Relaxed structures: InGaPAs

One point defect at a time was put into InGaPAs: As vacancy (next to 3 Ga and 1 In); Ga-on-As antisite (next to 3 Ga and 1 In); In-on-As antisite (next to 1 Ga and 3 In). The perfect cell has 32 atoms. Its lattice was held, and the atoms relaxed.

InGaPAs (P3m1), relaxed in PBE (VASP):
{"group": "P3m1", "cell": {"a": 4.125, "c": 13.645}, "sites": [["As", "1c", "2/3", "1/3", 0.3276], ["As", "1c", "2/3", "1/3", 0.7996], ["Ga", "1a", 0, 0, 0.7393], ["Ga", "1c", "2/3", "1/3", 0.5102], ["In", "1a", 0, 0, 0.251], ["In", "1c", "2/3", "1/3", 0.9956], ["P", "1a", 0, 0, 0.0628], ["P", "1a", 0, 0, 0.5629]]}

A neutral As vacancy (next to 3 Ga and 1 In) in InGaPAs (P3m1), 32-atom cell, spin-polarized, relaxed in PBE (VASP):
{"group": "P3m1", "cell": {"a": 8.249, "c": 13.645}, "sites": [["As", "1a", 0, 0, 0.6687], ["As", "3d", 0.0043, 0.5022, 0.6741], ["As", "3d", 0.5027, 0.0054, 0.1937], ["Ga", "1a", 0, 0, 0.486], ["Ga", "1c", "2/3", "1/3", 0.2634], ["Ga", "3d", 0.0011, 0.5006, 0.4904], ["Ga", "3d", 0.1765, 0.3531, 0.2572], ["In", "1a", 0, 0, 0.0502], ["In", "1c", "2/3", "1/3", 0.7457], ["In", "3d", 0.0053, 0.5026, 0.995], ["In", "3d", 0.1638, 0.3277, 0.7525], ["P", "1c", "2/3", "1/3", 0.4391], ["P", "1c", "2/3", "1/3", 0.9342], ["P", "3d", 0.157, 0.314, 0.9425], ["P", "3d", 0.1669, 0.3338, 0.4334]]}

A neutral Ga-on-As antisite (next to 3 Ga and 1 In) in InGaPAs (P3m1), 32-atom cell, relaxed in PBE (VASP):
{"group": "P3m1", "cell": {"a": 8.249, "c": 13.645}, "sites": [["As", "1a", 0, 0, 0.6724], ["As", "3d", 0.0012, 0.5006, 0.1994], ["As", "3d", 0.5019, 0.0037, 0.6721], ["Ga", "1a", 0, 0, 0.1951], ["Ga", "1a", 0, 0, 0.4906], ["Ga", "1c", "2/3", "1/3", 0.2585], ["Ga", "3d", 0.1668, 0.3335, 0.2651], ["Ga", "3d", 0.5011, 0.0023, 0.4909], ["In", "1a", 0, 0, 0.0061], ["In", "1c", "2/3", "1/3", 0.7535], ["In", "3d", 0.0043, 0.5021, 0.0021], ["In", "3d", 0.1679, 0.3358, 0.7476], ["P", "1c", "2/3", "1/3", 0.4352], ["P", "1c", "2/3", "1/3", 0.9404], ["P", "3d", 0.166, 0.332, 0.9338], ["P", "3d", 0.1683, 0.3366, 0.4397]]}

A neutral In-on-As antisite (next to 1 Ga and 3 In) in InGaPAs (P3m1), 32-atom cell, relaxed in PBE (VASP):
{"group": "P3m1", "cell": {"a": 8.249, "c": 13.645}, "sites": [["As", "1a", 0, 0, 0.2009], ["As", "3d", 0.0045, 0.5023, 0.6717], ["As", "3d", 0.5021, 0.0043, 0.2007], ["Ga", "1a", 0, 0, 0.4756], ["Ga", "1c", "2/3", "1/3", 0.2645], ["Ga", "3d", 0.0036, 0.5018, 0.487], ["Ga", "3d", 0.1684, 0.3367, 0.257], ["In", "1a", 0, 0, 0.0058], ["In", "1a", 0, 0, 0.6607], ["In", "1c", "2/3", "1/3", 0.744], ["In", "3d", 0.1701, 0.3402, 0.76], ["In", "3d", 0.5034, 0.0068, 0.0074], ["P", "1c", "2/3", "1/3", 0.4401], ["P", "1c", "2/3", "1/3", 0.9328], ["P", "3d", 0.1683, 0.3366, 0.4313], ["P", "3d", 0.1689, 0.3377, 0.9448]]}
